Computed properties of In3B2AsSb4 (Imm2)

In3B2AsSb4 was built from In3Ga2PSb4 (Imm2; itself made from InSb by substitution) by replacing P by As, then replacing Ga by B.

r2SCAN: meta-GGA DFT (VASP), gave the structure
PBEsol: plane-wave DFT (VASP), relaxed for itself

Computing times, on virtual CPUs of a shared Intel Xeon server
Method | k-points | One run
r2SCAN (VASP) | 7×7×7 | 4 min on 6 CPUs
PBEsol (VASP) | 7×7×7 | 2.3 min on 4 CPUs
r2SCAN+D3(BJ) (VASP) | 7×7×7 | 4.7 min on 16 CPUs
One run is the wall time to compute the 10-atom cell from scratch, at fixed geometry with those k-points, plus any analysis of its bands, orbitals and charges, which differs between methods.

Optical values are for the mean permittivity over polarisations, from direct transitions, broadened by 0.1 eV or more, and lack excitons, local fields and phonons. They have a k-mesh of their own (10×10×10), which can leave them a few per cent off. Free electrons have Gaussian fillings of 0.2 eV here, and an assumed damping of 0.1 eV. In tests on known metals, the reflectance of orange or red light was typically 5 points off, but up to 30 in coloured ones such as copper and gold. In tests on known crystals, the index and extinction at 193 nm were typically 0.1 off, and at times 0.6. The density of states is a broadened average over interpolated bands, and can be 20% or more from the value at the Fermi level itself.

The crystal is orthorhombic (Imm2). Its primitive cell in extended XYZ format, in Å:
10
Lattice="0 -4.1358 0 -4.1522 0 0 2.0761 -2.0679 -15.4145" pbc="T T T"
As -2.076 -4.136 -8.423
B 0 -4.136 -11.873
B -2.076 -2.068 -9.472
In -2.076 -2.068 -14.952
In 0 -4.136 -6.814
In -2.076 -2.068 -3.179
Sb 0 -2.068 -10.658
Sb 0 -2.068 -4.978
Sb -2.076 -4.136 -1.338
Sb -2.076 -4.136 -13.092

In r2SCAN it is unstable against its elements.

Property | r2SCAN | PBEsol
Formation energy (eV/atom) | 0.205 | 0.308
Volume per atom (Å³) | 26.47 | 25.94
Reflectance at 589 nm (%) | 38.4 | 39.3
Refractive index at 589 nm | 3.77 | 3.73
Extinction coefficient at 193 nm | 2.34 | 2.32
Density of states at E_F (states/eV per atom) | 0.12 | 0.16

It has no band gap in r2SCAN. The machine-learned potential SevenNet-0 has no result, as it relaxes the crystal to another structure.